Relaxed structures: GaAl2N3

Hydrostatic pressure was applied to GaAl2N3. The atoms and the lattice relaxed at each pressure.

GaAl2N3 (P63mc), at 4 GPa, relaxed in r2SCAN (VASP):
{"group": "P6_3mc", "cell": {"a": 3.113, "c": 15.072}, "sites": [["Al", "2b", "1/3", "2/3", 0.0015], ["Al", "2b", "1/3", "2/3", 0.6649], ["Ga", "2b", "1/3", "2/3", 0.3338], ["N", "2b", "1/3", "2/3", 0.1265], ["N", "2b", "1/3", "2/3", 0.4636], ["N", "2b", "1/3", "2/3", 0.7898]]}

GaAl2N3 (P63mc), at 4 GPa, relaxed in PBEsol (VASP):
{"group": "P6_3mc", "cell": {"a": 3.116, "c": 15.074}, "sites": [["Al", "2b", "1/3", "2/3", 0.0013], ["Al", "2b", "1/3", "2/3", 0.665], ["Ga", "2b", "1/3", "2/3", 0.3338], ["N", "2b", "1/3", "2/3", 0.1265], ["N", "2b", "1/3", "2/3", 0.4632], ["N", "2b", "1/3", "2/3", 0.7902]]}

GaAl2N3 (P63mc), at 8 GPa, relaxed in r2SCAN (VASP):
{"group": "P6_3mc", "cell": {"a": 3.096, "c": 14.98}, "sites": [["Al", "2b", "1/3", "2/3", 0.0015], ["Al", "2b", "1/3", "2/3", 0.6649], ["Ga", "2b", "1/3", "2/3", 0.3338], ["N", "2b", "1/3", "2/3", 0.1265], ["N", "2b", "1/3", "2/3", 0.4636], ["N", "2b", "1/3", "2/3", 0.7897]]}

GaAl2N3 (P63mc), at 8 GPa, relaxed in PBEsol (VASP):
{"group": "P6_3mc", "cell": {"a": 3.098, "c": 14.977}, "sites": [["Al", "2b", "1/3", "2/3", 0.0012], ["Al", "2b", "1/3", "2/3", 0.6649], ["Ga", "2b", "1/3", "2/3", 0.3339], ["N", "2b", "1/3", "2/3", 0.1265], ["N", "2b", "1/3", "2/3", 0.4632], ["N", "2b", "1/3", "2/3", 0.7902]]}

GaAl2N3 (P63mc), at 12 GPa, relaxed in r2SCAN (VASP):
{"group": "P6_3mc", "cell": {"a": 3.079, "c": 14.894}, "sites": [["Al", "2b", "1/3", "2/3", 0.0015], ["Al", "2b", "1/3", "2/3", 0.6648], ["Ga", "2b", "1/3", "2/3", 0.3339], ["N", "2b", "1/3", "2/3", 0.1265], ["N", "2b", "1/3", "2/3", 0.4637], ["N", "2b", "1/3", "2/3", 0.7897]]}

GaAl2N3 (P63mc), at 12 GPa, relaxed in PBEsol (VASP):
{"group": "P6_3mc", "cell": {"a": 3.081, "c": 14.886}, "sites": [["Al", "2b", "1/3", "2/3", 0.0012], ["Al", "2b", "1/3", "2/3", 0.6648], ["Ga", "2b", "1/3", "2/3", 0.3339], ["N", "2b", "1/3", "2/3", 0.1266], ["N", "2b", "1/3", "2/3", 0.4633], ["N", "2b", "1/3", "2/3", 0.7902]]}

GaAl2N3 (P63mc), at 16 GPa, relaxed in r2SCAN (VASP):
{"group": "P6_3mc", "cell": {"a": 3.064, "c": 14.812}, "sites": [["Al", "2b", "1/3", "2/3", 0.0014], ["Al", "2b", "1/3", "2/3", 0.6647], ["Ga", "2b", "1/3", "2/3", 0.3339], ["N", "2b", "1/3", "2/3", 0.1265], ["N", "2b", "1/3", "2/3", 0.4637], ["N", "2b", "1/3", "2/3", 0.7897]]}

GaAl2N3 (P63mc), at 16 GPa, relaxed in PBEsol (VASP):
{"group": "P6_3mc", "cell": {"a": 3.065, "c": 14.801}, "sites": [["Al", "2b", "1/3", "2/3", 0.0012], ["Al", "2b", "1/3", "2/3", 0.6648], ["Ga", "2b", "1/3", "2/3", 0.3339], ["N", "2b", "1/3", "2/3", 0.1266], ["N", "2b", "1/3", "2/3", 0.4634], ["N", "2b", "1/3", "2/3", 0.7902]]}
